Trigonal CsCaBiBr6 from first principles

This crystal was modelled from CsCaBiBr6 (P312) by rearranging the Ca and Bi atoms into a pattern of space group P-31c.

The geometry is from HSE06 (VASP, 450 eV cutoff) under symmetry constraints. Values from r2SCAN (VASP) and the machine-learned potential PET-OMAD-S follow a separate relaxation.

Computing times, on virtual CPUs of a shared Intel Xeon server
Method | k-points | One run
HSE06 (VASP) | 2×2×1 | 4.7 min on 4 CPUs
r2SCAN (VASP) | 4×4×2 | 3.7 min on 6 CPUs
r2SCAN0 (VASP) | 2×2×1 | 3 min on 6 CPUs
PET-OMAD-S | n/a | under 1 s on 1 CPU
One run is the wall time to compute the 18-atom cell from scratch, at fixed geometry with those k-points, plus any analysis of its bands, orbitals and charges, which differs between methods. Semilocal runs correct the energies, forces and stresses of HSE06 (VASP) for a coarse k-mesh, and a single run's time leaves them out.

Spin-orbit coupling is left out of the properties listed below, though the crystal holds Bi. The formation energy's elemental references include the Br2 molecule. The HSE06 k-mesh is coarse, which can put its gap about 0.05 eV off.

The crystal is trigonal (P-31c). Its primitive cell in extended XYZ format, in Å:
18
Lattice="7.5335 0 0 -3.7667 6.5242 0 0 0 16.1085" pbc="T T T"
Ca 0 4.349 4.027
Ca 3.767 2.175 12.081
Bi 0 4.349 12.081
Bi 3.767 2.175 4.027
Br 2.823 0.027 5.685
Br -0.943 6.497 13.74
Br 6.098 2.431 5.685
Br -1.388 2.459 13.74
Br 2.379 4.066 5.685
Br 2.332 4.093 13.74
Br 5.155 4.066 2.369
Br -2.332 4.093 10.423
Br 4.71 0.027 2.369
Br 0.943 6.497 10.423
Br 1.435 2.431 2.369
Br 1.388 2.459 10.423
Cs 0 0 0
Cs 0 0 8.054

At 0 K, PET-OMAD-S finds a vibration that is very soft or unstable.

Property | HSE06 | r2SCAN | PET-OMAD-S
Band gap (eV) | 4.62 | 4.12 | n/a
Formation energy (eV/atom) | −1.622 | −1.747 | −1.567
Volume per atom (Å³) | 43.98 | 43.30 | 41.80
Bulk modulus (GPa) | n/a | n/a | 7
Harmonic-mean electron mass (m_e) | n/a | 2.507 | n/a

In HSE06 the valence edge is mainly Br p.